Relaxed structures: Ga2InPAs2

Biaxial strain was applied to Ga2InPAs2 in the (0001) plane. Positive strain is tensile. Indices refer to the conventional cell of the ordered crystal (P3m1). The atoms and the rest of the lattice relaxed, so that the only stress is the imposed one.

Ga2InPAs2 (P3m1), relaxed in HSE06 (VASP):
{"group": "P3m1", "cell": {"a": 4.064, "c": 19.985}, "sites": [["As", "1b", "1/3", "2/3", 0.2904], ["As", "1b", "1/3", "2/3", 0.7887], ["As", "1c", "2/3", "1/3", 0.4536], ["As", "1c", "2/3", "1/3", 0.9721], ["Ga", "1a", 0, 0, 0.0126], ["Ga", "1a", 0, 0, 0.4938], ["Ga", "1b", "1/3", "2/3", 0.1672], ["Ga", "1c", "2/3", "1/3", 0.3305], ["In", "1b", "1/3", "2/3", 0.6575], ["In", "1c", "2/3", "1/3", 0.8404], ["P", "1a", 0, 0, 0.1312], ["P", "1a", 0, 0, 0.612]]}

Ga2InPAs2 (P3m1), -3% biaxial strain in the (0001) plane, relaxed in HSE06 (VASP):
{"group": "P3m1", "cell": {"a": 3.943, "c": 20.253}, "sites": [["As", "1b", "1/3", "2/3", 0.2893], ["As", "1b", "1/3", "2/3", 0.7875], ["As", "1c", "2/3", "1/3", 0.4522], ["As", "1c", "2/3", "1/3", 0.9717], ["Ga", "1a", 0, 0, 0.014], ["Ga", "1a", 0, 0, 0.4941], ["Ga", "1b", "1/3", "2/3", 0.1681], ["Ga", "1c", "2/3", "1/3", 0.3312], ["In", "1b", "1/3", "2/3", 0.6587], ["In", "1c", "2/3", "1/3", 0.8424], ["P", "1a", 0, 0, 0.1307], ["P", "1a", 0, 0, 0.6102]]}

Ga2InPAs2 (P3m1), -3% biaxial strain in the (0001) plane, relaxed in PBEsol (VASP):
{"group": "P3m1", "cell": {"a": 3.929, "c": 20.229}, "sites": [["As", "1b", "1/3", "2/3", 0.289], ["As", "1b", "1/3", "2/3", 0.7872], ["As", "1c", "2/3", "1/3", 0.4519], ["As", "1c", "2/3", "1/3", 0.9721], ["Ga", "1a", 0, 0, 0.0145], ["Ga", "1a", 0, 0, 0.494], ["Ga", "1b", "1/3", "2/3", 0.168], ["Ga", "1c", "2/3", "1/3", 0.3311], ["In", "1b", "1/3", "2/3", 0.6586], ["In", "1c", "2/3", "1/3", 0.8429], ["P", "1a", 0, 0, 0.1309], ["P", "1a", 0, 0, 0.6097]]}

Ga2InPAs2 (P3m1), -3% biaxial strain in the (0001) plane, relaxed in r2SCAN (VASP):
{"group": "P3m1", "cell": {"a": 3.937, "c": 20.255}, "sites": [["As", "1b", "1/3", "2/3", 0.2892], ["As", "1b", "1/3", "2/3", 0.7873], ["As", "1c", "2/3", "1/3", 0.4518], ["As", "1c", "2/3", "1/3", 0.9722], ["Ga", "1a", 0, 0, 0.0145], ["Ga", "1a", 0, 0, 0.4938], ["Ga", "1b", "1/3", "2/3", 0.1682], ["Ga", "1c", "2/3", "1/3", 0.3311], ["In", "1b", "1/3", "2/3", 0.6585], ["In", "1c", "2/3", "1/3", 0.8428], ["P", "1a", 0, 0, 0.131], ["P", "1a", 0, 0, 0.6096]]}

Ga2InPAs2 (P3m1), -1.5% biaxial strain in the (0001) plane, relaxed in HSE06 (VASP):
{"group": "P3m1", "cell": {"a": 4.004, "c": 20.077}, "sites": [["As", "1b", "1/3", "2/3", 0.2899], ["As", "1b", "1/3", "2/3", 0.7881], ["As", "1c", "2/3", "1/3", 0.453], ["As", "1c", "2/3", "1/3", 0.972], ["Ga", "1a", 0, 0, 0.0132], ["Ga", "1a", 0, 0, 0.4939], ["Ga", "1b", "1/3", "2/3", 0.1675], ["Ga", "1c", "2/3", "1/3", 0.3308], ["In", "1b", "1/3", "2/3", 0.658], ["In", "1c", "2/3", "1/3", 0.8413], ["P", "1a", 0, 0, 0.131], ["P", "1a", 0, 0, 0.6112]]}

Ga2InPAs2 (P3m1), -1.5% biaxial strain in the (0001) plane, relaxed in PBEsol (VASP):
{"group": "P3m1", "cell": {"a": 3.989, "c": 20.066}, "sites": [["As", "1b", "1/3", "2/3", 0.2897], ["As", "1b", "1/3", "2/3", 0.7879], ["As", "1c", "2/3", "1/3", 0.4527], ["As", "1c", "2/3", "1/3", 0.9724], ["Ga", "1a", 0, 0, 0.0137], ["Ga", "1a", 0, 0, 0.4938], ["Ga", "1b", "1/3", "2/3", 0.1675], ["Ga", "1c", "2/3", "1/3", 0.3307], ["In", "1b", "1/3", "2/3", 0.6579], ["In", "1c", "2/3", "1/3", 0.8419], ["P", "1a", 0, 0, 0.1312], ["P", "1a", 0, 0, 0.6107]]}

Ga2InPAs2 (P3m1), -1.5% biaxial strain in the (0001) plane, relaxed in r2SCAN (VASP):
{"group": "P3m1", "cell": {"a": 3.998, "c": 20.106}, "sites": [["As", "1b", "1/3", "2/3", 0.2899], ["As", "1b", "1/3", "2/3", 0.7879], ["As", "1c", "2/3", "1/3", 0.4526], ["As", "1c", "2/3", "1/3", 0.9724], ["Ga", "1a", 0, 0, 0.0137], ["Ga", "1a", 0, 0, 0.4936], ["Ga", "1b", "1/3", "2/3", 0.1678], ["Ga", "1c", "2/3", "1/3", 0.3308], ["In", "1b", "1/3", "2/3", 0.6578], ["In", "1c", "2/3", "1/3", 0.8417], ["P", "1a", 0, 0, 0.1312], ["P", "1a", 0, 0, 0.6105]]}

Ga2InPAs2 (P3m1), +1.5% biaxial strain in the (0001) plane, relaxed in HSE06 (VASP):
{"group": "P3m1", "cell": {"a": 4.126, "c": 19.844}, "sites": [["As", "1b", "1/3", "2/3", 0.2909], ["As", "1b", "1/3", "2/3", 0.7893], ["As", "1c", "2/3", "1/3", 0.4543], ["As", "1c", "2/3", "1/3", 0.9722], ["Ga", "1a", 0, 0, 0.0118], ["Ga", "1a", 0, 0, 0.4937], ["Ga", "1b", "1/3", "2/3", 0.1668], ["Ga", "1c", "2/3", "1/3", 0.3302], ["In", "1b", "1/3", "2/3", 0.657], ["In", "1c", "2/3", "1/3", 0.8394], ["P", "1a", 0, 0, 0.1314], ["P", "1a", 0, 0, 0.6129]]}

Ga2InPAs2 (P3m1), +1.5% biaxial strain in the (0001) plane, relaxed in PBEsol (VASP):
{"group": "P3m1", "cell": {"a": 4.111, "c": 19.764}, "sites": [["As", "1b", "1/3", "2/3", 0.2909], ["As", "1b", "1/3", "2/3", 0.7892], ["As", "1c", "2/3", "1/3", 0.4541], ["As", "1c", "2/3", "1/3", 0.9729], ["Ga", "1a", 0, 0, 0.0122], ["Ga", "1a", 0, 0, 0.4934], ["Ga", "1b", "1/3", "2/3", 0.1666], ["Ga", "1c", "2/3", "1/3", 0.33], ["In", "1b", "1/3", "2/3", 0.6567], ["In", "1c", "2/3", "1/3", 0.8399], ["P", "1a", 0, 0, 0.1317], ["P", "1a", 0, 0, 0.6124]]}

Ga2InPAs2 (P3m1), +1.5% biaxial strain in the (0001) plane, relaxed in r2SCAN (VASP):
{"group": "P3m1", "cell": {"a": 4.12, "c": 19.824}, "sites": [["As", "1b", "1/3", "2/3", 0.291], ["As", "1b", "1/3", "2/3", 0.7891], ["As", "1c", "2/3", "1/3", 0.454], ["As", "1c", "2/3", "1/3", 0.9728], ["Ga", "1a", 0, 0, 0.0122], ["Ga", "1a", 0, 0, 0.4934], ["Ga", "1b", "1/3", "2/3", 0.1669], ["Ga", "1c", "2/3", "1/3", 0.3302], ["In", "1b", "1/3", "2/3", 0.6567], ["In", "1c", "2/3", "1/3", 0.8397], ["P", "1a", 0, 0, 0.1316], ["P", "1a", 0, 0, 0.6122]]}

Ga2InPAs2 (P3m1), +3% biaxial strain in the (0001) plane, relaxed in HSE06 (VASP):
{"group": "P3m1", "cell": {"a": 4.187, "c": 19.743}, "sites": [["As", "1b", "1/3", "2/3", 0.2914], ["As", "1b", "1/3", "2/3", 0.7899], ["As", "1c", "2/3", "1/3", 0.455], ["As", "1c", "2/3", "1/3", 0.972], ["Ga", "1a", 0, 0, 0.0111], ["Ga", "1a", 0, 0, 0.4939], ["Ga", "1b", "1/3", "2/3", 0.1664], ["Ga", "1c", "2/3", "1/3", 0.3301], ["In", "1b", "1/3", "2/3", 0.6566], ["In", "1c", "2/3", "1/3", 0.8384], ["P", "1a", 0, 0, 0.1313], ["P", "1a", 0, 0, 0.6139]]}

Ga2InPAs2 (P3m1), +3% biaxial strain in the (0001) plane, relaxed in PBEsol (VASP):
{"group": "P3m1", "cell": {"a": 4.172, "c": 19.625}, "sites": [["As", "1b", "1/3", "2/3", 0.2914], ["As", "1b", "1/3", "2/3", 0.7898], ["As", "1c", "2/3", "1/3", 0.4548], ["As", "1c", "2/3", "1/3", 0.973], ["Ga", "1a", 0, 0, 0.0115], ["Ga", "1a", 0, 0, 0.4932], ["Ga", "1b", "1/3", "2/3", 0.1662], ["Ga", "1c", "2/3", "1/3", 0.3297], ["In", "1b", "1/3", "2/3", 0.6562], ["In", "1c", "2/3", "1/3", 0.8389], ["P", "1a", 0, 0, 0.1319], ["P", "1a", 0, 0, 0.6133]]}

Ga2InPAs2 (P3m1), +3% biaxial strain in the (0001) plane, relaxed in r2SCAN (VASP):
{"group": "P3m1", "cell": {"a": 4.181, "c": 19.693}, "sites": [["As", "1b", "1/3", "2/3", 0.2915], ["As", "1b", "1/3", "2/3", 0.7898], ["As", "1c", "2/3", "1/3", 0.4546], ["As", "1c", "2/3", "1/3", 0.9729], ["Ga", "1a", 0, 0, 0.0116], ["Ga", "1a", 0, 0, 0.4933], ["Ga", "1b", "1/3", "2/3", 0.1666], ["Ga", "1c", "2/3", "1/3", 0.3299], ["In", "1b", "1/3", "2/3", 0.6562], ["In", "1c", "2/3", "1/3", 0.8388], ["P", "1a", 0, 0, 0.1318], ["P", "1a", 0, 0, 0.613]]}

Ga2InPAs2 (P3m1), +3% biaxial strain in the (0001) plane, other dimensions held, relaxed in HSE06 (VASP):
{"group": "P3m1", "cell": {"a": 4.187, "c": 19.988}, "sites": [["As", "1b", "1/3", "2/3", 0.2911], ["As", "1b", "1/3", "2/3", 0.7895], ["As", "1c", "2/3", "1/3", 0.4546], ["As", "1c", "2/3", "1/3", 0.972], ["Ga", "1a", 0, 0, 0.0116], ["Ga", "1a", 0, 0, 0.494], ["Ga", "1b", "1/3", "2/3", 0.1668], ["Ga", "1c", "2/3", "1/3", 0.3303], ["In", "1b", "1/3", "2/3", 0.6568], ["In", "1c", "2/3", "1/3", 0.8388], ["P", "1a", 0, 0, 0.1312], ["P", "1a", 0, 0, 0.6133]]}

Ga2InPAs2 (P3m1), +3% biaxial strain in the (0001) plane, other dimensions held, relaxed in PBEsol (VASP):
{"group": "P3m1", "cell": {"a": 4.172, "c": 19.914}, "sites": [["As", "1b", "1/3", "2/3", 0.291], ["As", "1b", "1/3", "2/3", 0.7894], ["As", "1c", "2/3", "1/3", 0.4544], ["As", "1c", "2/3", "1/3", 0.9726], ["Ga", "1a", 0, 0, 0.012], ["Ga", "1a", 0, 0, 0.4936], ["Ga", "1b", "1/3", "2/3", 0.1666], ["Ga", "1c", "2/3", "1/3", 0.3301], ["In", "1b", "1/3", "2/3", 0.6565], ["In", "1c", "2/3", "1/3", 0.8394], ["P", "1a", 0, 0, 0.1315], ["P", "1a", 0, 0, 0.6128]]}

Ga2InPAs2 (P3m1), +3% biaxial strain in the (0001) plane, other dimensions held, relaxed in r2SCAN (VASP):
{"group": "P3m1", "cell": {"a": 4.181, "c": 19.961}, "sites": [["As", "1b", "1/3", "2/3", 0.2911], ["As", "1b", "1/3", "2/3", 0.7894], ["As", "1c", "2/3", "1/3", 0.4544], ["As", "1c", "2/3", "1/3", 0.9725], ["Ga", "1a", 0, 0, 0.012], ["Ga", "1a", 0, 0, 0.4936], ["Ga", "1b", "1/3", "2/3", 0.1669], ["Ga", "1c", "2/3", "1/3", 0.3303], ["In", "1b", "1/3", "2/3", 0.6565], ["In", "1c", "2/3", "1/3", 0.8391], ["P", "1a", 0, 0, 0.1314], ["P", "1a", 0, 0, 0.6126]]}
